Relaxed structures: CaAgSeCl

In CaAgSeCl, every Se atom was replaced by S or Te. Each began in the structure of CaAgSeCl, and the atoms and the lattice relaxed within its symmetry.

CaAgSCl (R-3m), relaxed in rVV10 (our DFT code):
{"group": "R-3m", "cell": {"a": 4.191, "c": 36.975}, "sites": [["Ag", "6c", 0, 0, 0.1891], ["Ca", "6c", 0, 0, 0.4056], ["Cl", "6c", 0, 0, 0.2974], ["S", "6c", 0, 0, 0.114]]}

CaAgSCl (R-3m), relaxed in r2SCAN+D3(BJ) (our DFT code):
{"group": "R-3m", "cell": {"a": 4.135, "c": 37.022}, "sites": [["Ag", "6c", 0, 0, 0.1886], ["Ca", "6c", 0, 0, 0.4072], ["Cl", "6c", 0, 0, 0.2959], ["S", "6c", 0, 0, 0.1156]]}

CaAgSCl (R-3m), relaxed in LDA (VASP):
{"group": "R-3m", "cell": {"a": 4.07, "c": 35.84}, "sites": [["Ag", "6c", 0, 0, 0.1895], ["Ca", "6c", 0, 0, 0.407], ["Cl", "6c", 0, 0, 0.2968], ["S", "6c", 0, 0, 0.116]]}

CaAgTeCl (R-3m), relaxed in rVV10 (our DFT code):
{"group": "R-3m", "cell": {"a": 4.601, "c": 35.411}, "sites": [["Ag", "6c", 0, 0, 0.1897], ["Ca", "6c", 0, 0, 0.3903], ["Cl", "6c", 0, 0, 0.3052], ["Te", "6c", 0, 0, 0.1081]]}

CaAgTeCl (R-3m), relaxed in LDA (VASP):
{"group": "R-3m", "cell": {"a": 4.458, "c": 34.261}, "sites": [["Ag", "6c", 0, 0, 0.1905], ["Ca", "6c", 0, 0, 0.391], ["Cl", "6c", 0, 0, 0.3051], ["Te", "6c", 0, 0, 0.1095]]}

CaAgSCl (R-3m), held on the lattice of CaAgSeCl, relaxed in HSE06+D3 (VASP):
{"group": "R-3m", "cell": {"a": 4.272, "c": 37.569}, "sites": [["Ag", "6c", 0, 0, 0.1882], ["Ca", "6c", 0, 0, 0.4102], ["Cl", "6c", 0, 0, 0.2912], ["S", "6c", 0, 0, 0.1176]]}

CaAgSCl (R-3m), held on the lattice of CaAgSeCl, relaxed in rVV10 (our DFT code):
{"group": "R-3m", "cell": {"a": 4.341, "c": 36.456}, "sites": [["Ag", "6c", 0, 0, 0.1889], ["Ca", "6c", 0, 0, 0.4061], ["Cl", "6c", 0, 0, 0.2958], ["S", "6c", 0, 0, 0.1143]]}

CaAgSCl (R-3m), held on the lattice of CaAgSeCl, relaxed in r2SCAN+D3(BJ) (our DFT code):
{"group": "R-3m", "cell": {"a": 4.262, "c": 36.865}, "sites": [["Ag", "6c", 0, 0, 0.1885], ["Ca", "6c", 0, 0, 0.4084], ["Cl", "6c", 0, 0, 0.2936], ["S", "6c", 0, 0, 0.1163]]}

CaAgSCl (R-3m), held on the lattice of CaAgSeCl, relaxed in LDA (VASP):
{"group": "R-3m", "cell": {"a": 4.208, "c": 35.372}, "sites": [["Ag", "6c", 0, 0, 0.1898], ["Ca", "6c", 0, 0, 0.4077], ["Cl", "6c", 0, 0, 0.295], ["S", "6c", 0, 0, 0.1164]]}
